Crystal record: TiMoN (R3m)

This crystal was modelled from TaMoN (R3m; itself made from Mo2N by substitution) by replacing Ta by Ti.

The geometry is from PBE (VASP, 520 eV cutoff) under symmetry constraints. Values from the machine-learned potential PET-OMAD-S follow a separate relaxation.

Computing times, on virtual CPUs of a shared server
Method | k-points | One run
PBE (VASP) | 15×15×15 | 1.8 min on 1 CPU
r2SCAN (VASP) | 15×15×15 | 3.6 min on 1 CPU
PET-OMAD-S | n/a | under 1 s on 1 CPU
One run is the wall time to compute the 3-atom cell from scratch, at fixed geometry with those k-points, plus any analysis of its bands, orbitals and charges, which differs between methods.

A machine-learned potential finds that this structure, once disturbed, distorts and gains at least 71 meV per atom. The plasma energy is the unscreened one, from the bands' slopes on the Fermi surface, which was sampled on a fine grid of its own, and not on the k-mesh. It is not the plasmon's energy, which is shifted by transitions between bands. Among metals that have been measured, Drude fits to optical data mostly come within 10% of such values for simple and noble metals. They are up to about 40% lower for transition metals and their compounds, and lower still for strongly correlated ones. The mean over directions is a root mean square. The product ρλ of resistivity and mean free path follows from the Fermi surface alone, which was sampled on a fine grid of its own, and not on the k-mesh. It assumes one mean free path λ for all electrons, and gives neither ρ nor λ by itself. The smaller it is, the less resistivity a thin film's or wire's surfaces add. As a guide to real films it is rough: among metals that have been measured, fits to resistivity against thickness match it for some, and are larger for most, at times tenfold. The mean over directions is a harmonic one.

data_TiMoN
_symmetry_space_group_name_H-M 'R3m'
_symmetry_Int_Tables_number 160
_cell_length_a 2.99
_cell_length_b 2.99
_cell_length_c 14.307
_cell_angle_alpha 90
_cell_angle_beta 90
_cell_angle_gamma 120
loop_
_atom_site_label
_atom_site_fract_x
_atom_site_fract_y
_atom_site_fract_z
N1 0 0 0.0019
Mo1 0 0 0.2494
Ti1 0 0 0.7488

Property | Method and value
Formation energy (eV/atom) | PBE gives −0.778, PET-OMAD-S gives −0.953
Volume per atom (Å³) | PBE gives 12.31, PET-OMAD-S gives 11.88
Drude plasma energy (mean over directions), in eV | PBE gives 4.17
Resistivity times mean free path, ρλ (mean over directions), in 10⁻¹⁶ Ω m² | PBE gives 11.5

It has no band gap in PBE, and the states at the Fermi level are mainly Ti d and Mo d.

At 0 K, PBE finds no imaginary vibration at the zone centre, though PET-OMAD-S finds almost no stiffness against one strain.